Hexagonal Ca3Sb2P from first principles

Ca3Sb2P was derived from CaP (P-62m) by replacing 66.7% of the P by Sb in an ordered pattern.

Method
r2SCAN: meta-GGA DFT (VASP), gave the structure
PBEsol: plane-wave DFT (VASP), relaxed for itself
PET-OMat-S: machine-learned potential, relaxed for itself

Computing times, on virtual CPUs of a shared AMD EPYC server
Method | k-points | One run
r2SCAN (VASP) | 5×5×5 | 3.3 min on 4 CPUs
PBEsol (VASP) | 5×5×5 | 3 min on 1 CPU
r2SCAN+D4 (VASP) | 5×5×5 | 2.4 min on 8 CPUs
HSE06 (VASP) | 6×6×6 | 65 min on 16 CPUs
PET-OMat-S | n/a | under 1 s on 1 CPU
One run is the wall time to compute the 12-atom cell from scratch, at fixed geometry with those k-points, plus any analysis of its bands, orbitals and charges, which differs between methods. HSE06 (VASP) takes its exact exchange from every second k-point along each axis.

The formation energy's elemental references include orthorhombic P. Optical values are for the mean permittivity over polarisations, from direct transitions, broadened by 0.1 eV or more, and lack excitons, local fields and phonons. They have a k-mesh of their own (8×8×8), which can leave them a few per cent off. Free electrons have Gaussian fillings of 0.2 eV here, and an assumed damping of 0.1 eV. In tests on known metals, the reflectance of orange or red light was typically 5 points off, but up to 30 in coloured ones such as copper and gold. In tests on known crystals, the index and extinction at 193 nm were typically 0.1 off, and at times 0.6.

Structure
The crystal is hexagonal, P63 (No. 173), with a = 8.200 Å, c = 6.163 Å. Its sites are Sb 2b (2/3, 1/3, 0.296), 2a (0, 0, 0.245); P 2b (1/3, 2/3, 0.221); Ca 6c (0.3311, 0.3545, 0.496).

Properties
Property | r2SCAN | PBEsol | PET-OMat-S
Formation energy (eV/atom) | −1.097 | −0.936 | −0.902
Volume per atom (Å³) | 29.91 | 28.86 | 30.13
Reflectance at 589 nm (%) | 34.1 | 43.6 | n/a
Refractive index at 589 nm | 3.73 | 3.96 | n/a
Extinction coefficient at 193 nm | 1.73 | 2.13 | n/a
Bulk modulus (GPa) | n/a | n/a | 41

It has no band gap in r2SCAN, and the states at the Fermi level are mainly Sb p, Ca d and P p. It has none in HSE06 either.

Stability
At 0 K, PET-OMat-S finds it unstable, with imaginary vibration at the zone centre (down to 86i cm⁻¹). Its r2SCAN energy of mixing from CaP and CaSb in the P-62m structure is +59 meV/atom.